Relaxed structures: Zr6CN2

Superlattices of Zr6CN2 and Ti6CN2 were built with (0001) interfaces. Each has n planes of Zr and then n of Ti, and n was varied. Each stands free: its atoms and lattice relaxed, so the two kinds of layer share one in-plane lattice. The two pure crystals are given unstrained, in the same structure.

Zr6CN2 (P-31m), relaxed in PBEsol:
{"group": "P-31m", "cell": {"a": 5.649, "c": 5.279}, "sites": [["C", "1a", 0, 0, 0], ["N", "2c", "1/3", "2/3", 0], ["Zr", "6k", 0, 0.3355, 0.2388]]}

Zr6CN2 (P-31m), relaxed in HSE06:
{"group": "P-31m", "cell": {"a": 5.712, "c": 5.294}, "sites": [["C", "1a", 0, 0, 0], ["N", "2c", "1/3", "2/3", 0], ["Zr", "6k", 0, 0.335, 0.2348]]}

Zr6CN2 (P-31m), relaxed in HISS:
{"group": "P-31m", "cell": {"a": 5.707, "c": 5.291}, "sites": [["C", "1a", 0, 0, 0], ["N", "2c", "1/3", "2/3", 0], ["Zr", "6k", 0, 0.3349, 0.235]]}

Zr3Ti3CN2 (P31m), 1 + 1 superlattice, spin-polarized, relaxed in HSE06 (doubtful):
{"group": "P31m", "cell": {"a": 5.451, "c": 5.067}, "sites": [["C", "1a", 0, 0, 0.9794], ["N", "2b", "1/3", "2/3", 0.9827], ["Ti", "3c", 0, 0.337, 0.7704], ["Zr", "3c", 0, 0.6657, 0.248]]}

Zr3Ti3CN2 (P31m), 1 + 1 superlattice, spin-polarized, relaxed in HISS (doubtful):
{"group": "P31m", "cell": {"a": 5.439, "c": 5.063}, "sites": [["C", "1a", 0, 0, 0.9777], ["N", "2b", "1/3", "2/3", 0.982], ["Ti", "3c", 0, 0.6633, 0.7699], ["Zr", "3c", 0, 0.3341, 0.2495]]}

Zr3Ti3CN2 (P-31m), 2 + 2 superlattice, spin-polarized, relaxed in HISS (doubtful: the cells may be in different spin or electronic states, so their differences needn't come from the stated change):
{"group": "P-31m", "cell": {"a": 5.434, "c": 10.138}, "sites": [["C", "2e", 0, 0, 0.2232], ["N", "4h", "1/3", "2/3", 0.2273], ["Ti", "6k", 0, 0.3377, 0.8758], ["Zr", "6k", 0, 0.3339, 0.3641]]}

Ti6CN2 (P-31m), spin-polarized, relaxed in HSE06 (doubtful):
{"group": "P-31m", "cell": {"a": 5.188, "c": 4.796}, "sites": [["C", "1a", 0, 0, 0], ["N", "2c", "1/3", "2/3", 0], ["Ti", "6k", 0, 0.3358, 0.2423]]}

Ti6CN2 (P-31m), spin-polarized, relaxed in HISS (doubtful):
{"group": "P-31m", "cell": {"a": 5.167, "c": 4.782}, "sites": [["C", "1a", 0, 0, 0], ["N", "2c", "1/3", "2/3", 0], ["Ti", "6k", 0, 0.3357, 0.243]]}
